Relaxed structures: Y2LuScO6

Films of Y2LuScO6 with (010) faces were cut to different thicknesses. Each has the bulk's composition, and bare surfaces. Indices refer to the conventional cell of the ordered crystal (P21/c). The in-plane lattice was held at the bulk's, and all atoms relaxed.

The (010) surface of Y2LuScO6 (P21/c), 5.5 Å film, relaxed in HSE06:
20
Lattice="5.7676 -0.0047 0 -0.1389 8.1499 0 0 0 17.8118" pbc="T T F"
O 4.658 7.91 6.755
O 3.13 1.968 6.904
O 4.9 4.485 6.882
Sc 2.989 0.081 7.491
Lu 2.922 4.003 7.494
Y -0.083 6.294 7.635
Y 5.292 1.971 7.723
O 2.217 6.164 7.931
O 1.065 0.478 8.565
O 1.123 3.296 8.617
O 3.949 0.476 9.247
O 4.007 3.294 9.194
O 5.1 6.162 9.88
Y 2.409 1.974 10.089
Y 2.801 6.292 10.177
Sc 0.105 0.084 10.32
Lu 0.038 4.005 10.318
O 0.246 1.971 10.908
O 2.016 4.487 10.93
O 1.774 7.913 11.056

The (010) surface of Y2LuScO6 (P21/c), 5.5 Å film, relaxed in PBEsol:
20
Lattice="5.7536 0 0 -0.132 8.0817 0 0 0 17.8118" pbc="T T F"
O 4.666 7.857 6.76
O 3.105 1.962 6.898
O 4.9 4.424 6.895
Sc 2.981 0.083 7.491
Lu 2.92 3.976 7.505
Y 5.277 1.966 7.714
Y -0.072 6.235 7.654
O 2.216 6.11 7.933
O 1.06 0.478 8.575
O 1.121 3.277 8.62
O 3.937 0.478 9.237
O 3.997 3.277 9.191
O 5.093 6.11 9.878
Y 2.4 1.966 10.098
Y 2.805 6.235 10.158
Sc 0.105 0.083 10.321
Lu 0.043 3.976 10.307
O 0.229 1.962 10.914
O 2.023 4.424 10.917
O 1.789 7.857 11.052

The (010) surface of Y2LuScO6 (P21/c), 5.5 Å film, relaxed in r2SCAN:
20
Lattice="5.784 0.0002 0 -0.1324 8.1183 0 0 0 17.8118" pbc="T T F"
O 4.683 7.884 6.753
O 3.123 1.971 6.893
O 4.919 4.438 6.869
Sc 2.996 0.085 7.496
Lu 2.933 3.993 7.495
Y -0.07 6.254 7.632
Y 5.312 1.985 7.695
O 2.236 6.134 7.932
O 1.066 0.483 8.564
O 1.125 3.306 8.619
O 3.958 0.483 9.248
O 4.017 3.306 9.193
O 5.128 6.134 9.879
Y 2.42 1.985 10.117
Y 2.822 6.254 10.179
Sc 0.104 0.085 10.316
Lu 0.041 3.993 10.317
O 0.231 1.97 10.919
O 2.027 4.438 10.942
O 1.791 7.884 11.058

The (010) surface of Y2LuScO6 (P21/c), 8.2 Å film, relaxed in HSE06:
30
Lattice="5.7676 -0.0047 0 -0.1389 8.1499 0 0 0 20.5373" pbc="T T F"
O 4.767 7.963 6.701
O 4.974 4.27 6.79
O 3.133 1.921 6.963
Lu 2.945 4.016 7.427
O 2.226 6.141 7.39
Y 0.019 6.204 7.394
Sc 2.93 8.113 7.433
Y 5.343 2 7.582
O 1.139 0.504 8.584
O 1.182 3.328 8.62
O 3.956 0.388 9.246
O 3.957 3.309 9.203
O 5.232 6.148 9.512
Y 2.4 1.866 9.843
Sc 0 0 10.269
Lu -0.069 4.075 10.269
Y 3.229 6.279 10.695
O 0.397 1.997 11.025
O 1.672 4.836 11.334
O 1.673 7.758 11.292
O 4.447 4.817 11.917
O 4.49 7.641 11.954
Y 0.286 6.145 12.955
Sc 2.699 0.032 13.104
Y 5.61 1.941 13.143
O 3.403 2.004 13.148
Lu 2.683 4.129 13.111
O 2.495 6.224 13.574
O 0.654 3.876 13.747
O 0.861 0.182 13.836

The (010) surface of Y2LuScO6 (P21/c), 8.2 Å film, relaxed in PBEsol:
30
Lattice="5.7536 0 0 -0.132 8.0817 0 0 0 20.5373" pbc="T T F"
O 4.779 7.912 6.716
O 4.979 4.223 6.817
O 3.123 1.914 6.965
O 2.241 6.085 7.408
Y 0.041 6.151 7.415
Sc 2.936 8.05 7.441
Lu 2.952 3.985 7.456
Y 5.341 1.991 7.592
O 1.143 0.495 8.591
O 1.193 3.307 8.638
O 3.957 3.278 9.213
O 3.944 0.376 9.252
O 5.235 6.098 9.517
Y 2.397 1.847 9.871
Sc 0 0 10.269
Lu -0.066 4.041 10.269
Y 3.225 6.235 10.666
O 0.386 1.984 11.02
O 1.665 4.804 11.325
O 1.678 7.706 11.286
O 4.428 4.774 11.899
O 4.479 7.586 11.946
Y 0.281 6.09 12.945
Sc 2.685 0.032 13.097
Y 5.581 1.931 13.122
O 3.381 1.997 13.13
Lu 2.669 4.097 13.081
O 2.499 6.167 13.572
O 0.643 3.859 13.72
O 0.843 0.17 13.821

The (010) surface of Y2LuScO6 (P21/c), 8.2 Å film, relaxed in r2SCAN:
30
Lattice="5.784 0.0002 0 -0.1324 8.1183 0 0 0 20.5373" pbc="T T F"
O 4.802 7.944 6.701
O 5 4.247 6.791
O 3.144 1.926 6.95
Lu 2.969 4.003 7.445
O 2.263 6.114 7.424
Y 0.045 6.178 7.399
Sc 2.953 8.093 7.436
Y 5.381 2.005 7.564
O 1.151 0.504 8.586
O 1.197 3.328 8.627
O 3.972 3.31 9.212
O 3.964 0.381 9.253
O 5.269 6.125 9.513
Y 2.413 1.864 9.883
Sc 0 0 10.269
Lu -0.066 4.059 10.269
Y 3.238 6.255 10.655
O 0.383 1.993 11.024
O 1.679 4.808 11.325
O 1.687 7.737 11.285
O 4.455 4.79 11.91
O 4.5 7.614 11.952
Y 0.27 6.114 12.973
Sc 2.698 0.026 13.102
Y 5.607 1.941 13.138
O 3.388 2.005 13.114
Lu 2.683 4.116 13.093
O 2.507 6.193 13.588
O 0.651 3.872 13.746
O 0.849 0.174 13.836
